Relaxed structures: CaSnC2O6

In CaSnC2O6, every Sn atom was replaced by Ge, Cd or Pb. Each began in the structure of CaSnC2O6, and the atoms and the lattice relaxed within its symmetry.

CaSnC2O6 (R-3), unstable to distortion according to a learned potential, relaxed in r2SCAN (VASP):
{"group": "R-3", "cell": {"a": 5.12, "c": 17.444}, "sites": [["C", "6c", 0, 0, 0.2527], ["Ca", "3a", 0, 0, 0], ["O", "18f", 0.0241, 0.2636, 0.7476], ["Sn", "3b", 0, 0, 0.5]]}

CaSnC2O6 (R-3), unstable to distortion according to a learned potential, relaxed in LDA (VASP):
{"group": "R-3", "cell": {"a": 5.059, "c": 16.845}, "sites": [["C", "6c", 0, 0, 0.2528], ["Ca", "3a", 0, 0, 0], ["O", "18f", 0.026, 0.2666, 0.7476], ["Sn", "3b", 0, 0, 0.5]]}

CaSnC2O6 (R-3), unstable to distortion according to a learned potential, relaxed in SCAN (VASP):
{"group": "R-3", "cell": {"a": 5.115, "c": 17.367}, "sites": [["C", "6c", 0, 0, 0.2525], ["Ca", "3a", 0, 0, 0], ["O", "18f", 0.0248, 0.2633, 0.7477], ["Sn", "3b", 0, 0, 0.5]]}

CaSnC2O6 (R-3), unstable to distortion according to a learned potential, relaxed in TM (VASP):
{"group": "R-3", "cell": {"a": 5.133, "c": 17.228}, "sites": [["C", "6c", 0, 0, 0.2519], ["Ca", "3a", 0, 0, 0], ["O", "18f", 0.0284, 0.7625, 0.7484], ["Sn", "3b", 0, 0, 0.5]]}

CaGeC2O6 (R-3), unstable to distortion according to a learned potential, relaxed in PBEsol (GPAW):
{"group": "R-3", "cell": {"a": 4.975, "c": 16.803}, "sites": [["C", "6c", 0, 0, 0.249], ["Ca", "3a", 0, 0, 0], ["Ge", "3b", 0, 0, 0.5], ["O", "18f", 0.0004, 0.7404, 0.2493]]}

CaCdC2O6 (R-3), relaxed in r2SCAN (VASP):
{"group": "R-3", "cell": {"a": 4.993, "c": 16.607}, "sites": [["C", "6c", 0, 0, 0.2474], ["Ca", "3a", 0, 0, 0], ["Cd", "3b", 0, 0, 0.5], ["O", "18f", 0.0013, 0.2592, 0.2481]]}

CaPbC2O6 (R-3), relaxed in r2SCAN (VASP):
{"group": "R-3", "cell": {"a": 5.164, "c": 17.514}, "sites": [["C", "6c", 0, 0, 0.253], ["Ca", "3a", 0, 0, 0], ["O", "18f", 0.0358, 0.2661, 0.7474], ["Pb", "3b", 0, 0, 0.5]]}

CaPbC2O6 (R-3), relaxed in LDA (VASP):
{"group": "R-3", "cell": {"a": 5.098, "c": 16.889}, "sites": [["C", "6c", 0, 0, 0.2527], ["Ca", "3a", 0, 0, 0], ["O", "18f", 0.0377, 0.2692, 0.7477], ["Pb", "3b", 0, 0, 0.5]]}

CaPbC2O6 (R-3), relaxed in SCAN (VASP):
{"group": "R-3", "cell": {"a": 5.158, "c": 17.402}, "sites": [["C", "6c", 0, 0, 0.2528], ["Ca", "3a", 0, 0, 0], ["O", "18f", 0.0357, 0.7702, 0.7475], ["Pb", "3b", 0, 0, 0.5]]}

CaPbC2O6 (R-3), relaxed in TM (VASP):
{"group": "R-3", "cell": {"a": 5.174, "c": 17.308}, "sites": [["C", "6c", 0, 0, 0.252], ["Ca", "3a", 0, 0, 0], ["O", "18f", 0.0412, 0.7724, 0.7484], ["Pb", "3b", 0, 0, 0.5]]}

CaGeC2O6 (R-3), held on the lattice of CaSnC2O6, relaxed in r2SCAN (VASP):
{"group": "R-3", "cell": {"a": 5.121, "c": 17.444}, "sites": [["C", "6c", 0, 0, 0.2488], ["Ca", "3a", 0, 0, 0], ["Ge", "3b", 0, 0, 0.5], ["O", "18f", 0.0014, 0.2542, 0.7507]]}

CaGeC2O6 (R-3), held on the lattice of CaSnC2O6, relaxed in PBEsol (GPAW):
{"group": "R-3", "cell": {"a": 5.096, "c": 17.375}, "sites": [["C", "6c", 0, 0, 0.2487], ["Ca", "3a", 0, 0, 0], ["Ge", "3b", 0, 0, 0.5], ["O", "18f", 0.0005, 0.255, 0.7509]]}
